Crystal record: Sr7In3O2 (Cmmm)

The starting structure is a calculated one from the Alexandria database (agm005630148).

Method
VASP relaxed the cell in r2SCAN, with PBE PAW potentials (O, Sr_sv, In_d), a 520 eV cutoff, Gaussian smearing of 0.1 eV. That geometry also served for vdW-DF3-opt2 (Quantum ESPRESSO). A copy was also relaxed with PBEsol (VASP) and the machine-learned potential MACE-MPA-0.

Computing times, on virtual CPUs of a shared Intel Xeon server
Method | k-points | One run
r2SCAN (VASP) | 7×7×7 | not given
PBEsol (VASP) | 7×7×7 | not given
vdW-DF3-opt2 (Quantum ESPRESSO) | 7×7×7 | 7.4 min on 16 CPUs
MACE-MPA-0 | n/a | under 1 s on 1 CPU
One run is the wall time to compute the 12-atom cell from scratch, at fixed geometry with those k-points, plus any analysis of its bands, orbitals and charges, which differs between methods.

vdW-DF3-opt2 is a nonlocal van der Waals functional of the third generation, whose exchange and kernel were fitted together to molecular dimers. The density of states is a broadened average over interpolated bands, and can be 20% or more from the value at the Fermi level itself.

Properties
Property | r2SCAN | PBEsol | MACE-MPA-0 | vdW-DF3-opt2
Formation energy (eV/atom) | −1.323 | −1.203 | −1.178 | n/a
Volume per atom (Å³) | 28.67 | 27.75 | 28.99 | n/a
Bulk modulus (GPa) | n/a | n/a | 36 | n/a
Density of states within 0.4 eV of E_F (states/eV per atom) | 0.41 | 0.48 | n/a | 0.48

It has no band gap in r2SCAN, and the states at the Fermi level are mainly In p and Sr d.

Stability
At 0 K, MACE-MPA-0 finds a vibration that is very soft or unstable.

Structure
Orthorhombic, Cmmm (No. 65), with a = 5.129 Å, b = 25.467 Å, c = 5.267 Å
O 4i (0, 0.1031, 0)
Sr 2a (0, 0, 0), 4i (0, 0.2016, 0), 4i (0, 0.3998, 0), 4j (0, 0.1015, 1/2)
In 2c (0, 1/2, 1/2), 4j (0, 0.2920, 1/2)